Crystal record: In2Ga4Te3SSe2 (Cm)

In2Ga4Te3SSe2 was derived from InGa2Te2Se (Cm; itself made from GaTe by substitution) by replacing 25% of the Te by S in an ordered pattern.

VASP relaxed the cell in r2SCAN+D3(BJ), with PBE PAW potentials (S, Ga_d, Se, In_d, Te), a 450 eV cutoff, Gaussian smearing of 0.02 eV. That geometry also served for the hybrid HSE06+D3(BJ) (VASP).

Computing times, on virtual CPUs of a shared Intel Xeon server
Method | k-points | One run
r2SCAN+D3(BJ) (VASP) | 6×6×2 | not given
r2SCAN+D3(BJ) (GPAW) | 6×6×2 | 15 min on 8 CPUs
r2SCAN-L (VASP) | 6×6×2 | not given
M06-SX (VASP) | 3×3×1 | not given
HSE06+D3(BJ) (VASP) | 3×3×1 | not given
One run is the wall time to compute the 12-atom cell from scratch, at fixed geometry with those k-points, plus any analysis of its bands, orbitals and charges, which differs between methods.

Spin-orbit coupling is left out of the properties listed below, though the crystal holds Te. The formation energy's elemental references include the S8 molecule.

The crystal is monoclinic (Cm). Its primitive cell in extended XYZ format, in Å:
12
Lattice="0 -3.9765 0 -8.7495 1.9883 0.0638 3.0562 0 -10.075" pbc="T T T"
Ga -4.489 -1.988 -5.873
Ga -2.328 -1.988 -7.03
Ga -1.021 -1.988 -0.762
Ga -4.949 0 -9.106
Se 0.264 -1.988 -2.918
Se -5.741 0 -6.777
In -0.964 0 -4.163
In -3.411 0 -2.977
S -2.404 0 -0.63
Te -3.23 -1.988 -9.54
Te -0.562 0 -6.942
Te -5.325 -1.988 -3.349

At 0 K, the machine-learned potential PET-OMat-S+D3(BJ) finds no imaginary vibration in a supercell of 24 atoms. Its r2SCAN+D3(BJ) energy of mixing from InGa2Te2Se and InGa2S2Se in the Cm structure is +17 meV/atom.

Band gap (eV): r2SCAN+D3(BJ) gives 1.51, HSE06+D3(BJ) gives 1.83
Formation energy (eV/atom): r2SCAN+D3(BJ) gives −0.512
Volume per atom (Å³): r2SCAN+D3(BJ) gives 29.15
Harmonic-mean electron mass (m_e): r2SCAN+D3(BJ) gives 0.293

In r2SCAN+D3(BJ) the gap is direct; the valence edge is mainly Te p and Se p. Rev-vdW-DF2 in the program VASP disagrees on the band gap, giving 0.90 eV. LDA in the program GPAW disagrees on the band gap, giving 1.01 eV.